Relaxed structures: SiGe

In SiGe, one Si atom in 18 was replaced by B, Al or Sb. All runs used one cell of 36 atoms, in which the atoms and the lattice relaxed.

SiGe (P63mc), relaxed in LDA (GPAW):
{"group": "P6_3mc", "cell": {"a": 3.881, "c": 6.413}, "sites": [["Ge", "2b", "1/3", "2/3", 0.0005], ["Si", "2b", "1/3", "2/3", 0.3745]]}

B substituting for Si in SiGe (P63mc), 1 in 18, relaxed in LDA (GPAW):
{"group": "R3m", "cell": {"a": 11.531, "c": 19.14}, "sites": [["B", "3a", 0, 0, 0.5977], ["Ge", "3a", 0, 0, 0.0555], ["Ge", "3a", 0, 0, 0.3875], ["Ge", "3a", 0, 0, 0.7082], ["Ge", "9b", 0.1986, 0.0993, 0.56], ["Ge", "9b", 0.2215, 0.1107, 0.8875], ["Ge", "9b", 0.2218, 0.4436, 0.8884], ["Ge", "18c", 0.0017, 0.3348, 0.0554], ["Si", "3a", 0, 0, 0.2635], ["Si", "3a", 0, 0, 0.9314], ["Si", "9b", 0.2169, 0.1084, 0.7623], ["Si", "9b", 0.2195, 0.1098, 0.4345], ["Si", "9b", 0.2218, 0.4435, 0.7642], ["Si", "18c", 0.0044, 0.3367, 0.2638]]}

Al substituting for Si in SiGe (P63mc), 1 in 18, relaxed in LDA (GPAW):
{"group": "R3m", "cell": {"a": 11.644, "c": 19.325}, "sites": [["Al", "3a", 0, 0, 0.5984], ["Ge", "3a", 0, 0, 0.0553], ["Ge", "3a", 0, 0, 0.3888], ["Ge", "3a", 0, 0, 0.7241], ["Ge", "9b", 0.2209, 0.4418, 0.22], ["Ge", "9b", 0.2214, 0.4428, 0.5564], ["Ge", "9b", 0.2219, 0.4437, 0.8885], ["Ge", "18c", 0.0015, 0.3342, 0.3881], ["Si", "3a", 0, 0, 0.2642], ["Si", "3a", 0, 0, 0.9309], ["Si", "9b", 0.2213, 0.4425, 0.097], ["Si", "9b", 0.2214, 0.1107, 0.766], ["Si", "9b", 0.222, 0.444, 0.7641], ["Si", "18c", 0.0002, 0.3351, 0.9307]]}

Sb substituting for Si in SiGe (P63mc), 1 in 18, relaxed in LDA (GPAW):
{"group": "R3m", "cell": {"a": 11.739, "c": 19.226}, "sites": [["Ge", "3a", 0, 0, 0.0551], ["Ge", "3a", 0, 0, 0.3902], ["Ge", "3a", 0, 0, 0.7331], ["Ge", "9b", 0.2126, 0.4252, 0.2189], ["Ge", "9b", 0.2217, 0.1108, 0.2224], ["Ge", "9b", 0.2219, 0.4438, 0.5559], ["Ge", "18c", 0.0012, 0.3336, 0.7221], ["Sb", "3a", 0, 0, 0.5971], ["Si", "3a", 0, 0, 0.2646], ["Si", "3a", 0, 0, 0.9297], ["Si", "9b", 0.2202, 0.4405, 0.4313], ["Si", "9b", 0.2212, 0.4425, 0.095], ["Si", "9b", 0.2215, 0.1107, 0.0972], ["Si", "18c", 0.0011, 0.3367, 0.5976]]}
